Crystal record: BaZnSb2 (P4/nmm)

The starting structure is a calculated one from the Alexandria database (agm002325859).

Method
Structure relaxed by r2SCAN in our DFT code. Relaxed separately: PBEsol (our DFT code) and the machine-learned potential PET-OMAD-S.

Computing times, on virtual CPUs of a shared AMD EPYC server
Method | k-points | One run
r2SCAN (our DFT code) | 8×8×3 | 69 s on 1 CPU
r2SCAN (VASP) | 8×8×3 | not given
PBEsol (our DFT code) | 8×8×3 | 41 s on 1 CPU
MS-B86bl (VASP) | 8×8×3 | not given
r2SCAN+SOC (our DFT code) | 8×8×3 | 92 s on 2 CPUs
HSE12s (our DFT code) | 7×7×3 | 63 s on 6 CPUs
HSE06 (our DFT code) | 7×7×3 | 49 s on 6 CPUs
PET-OMAD-S | n/a | under 1 s on 1 CPU
One run is the wall time to compute the 8-atom cell from scratch, at fixed geometry with those k-points, plus any analysis of its bands, orbitals and charges, which differs between methods.

A machine-learned potential finds that this structure, once disturbed, distorts and gains at least 11 meV per atom. The density of states is a broadened average over interpolated bands, and can be 20% or more from the value at the Fermi level itself. The k-mesh alone can make changes of about 3% in the density of states, so its trend here is hardly resolved.

Structure
The crystal is tetragonal (P4/nmm). Its primitive cell in extended XYZ format, in Å:
8
Lattice="-4.4701 0 0 0 -4.4701 0 0 0 12.1763" pbc="T T T"
Zn 0 0 0
Zn -2.235 -2.235 0
Sb 0 0 6.088
Sb -2.235 -2.235 6.088
Sb -2.235 0 10.57
Sb 0 -2.235 1.606
Ba -2.235 0 3.253
Ba 0 -2.235 8.924

Stability
At 0 K, PBEsol finds it unstable, with imaginary vibration at the zone centre (down to 131i cm⁻¹).

Properties
Property | Method and value
Formation energy (eV/atom) | r2SCAN gives −0.743, PBEsol gives −0.627, PET-OMAD-S gives −0.608
Volume per atom (Å³) | r2SCAN gives 30.41, PBEsol gives 28.90, PET-OMAD-S gives 29.09
Density of states at E_F (states/eV per atom) | r2SCAN gives 0.12, PBEsol gives 0.17
Highest phonon at Γ (cm⁻¹) | PBEsol gives 183, PET-OMAD-S gives 181

It has no band gap in r2SCAN, and the states at the Fermi level are mainly Sb p. It has none in HSE12s or HSE06 either.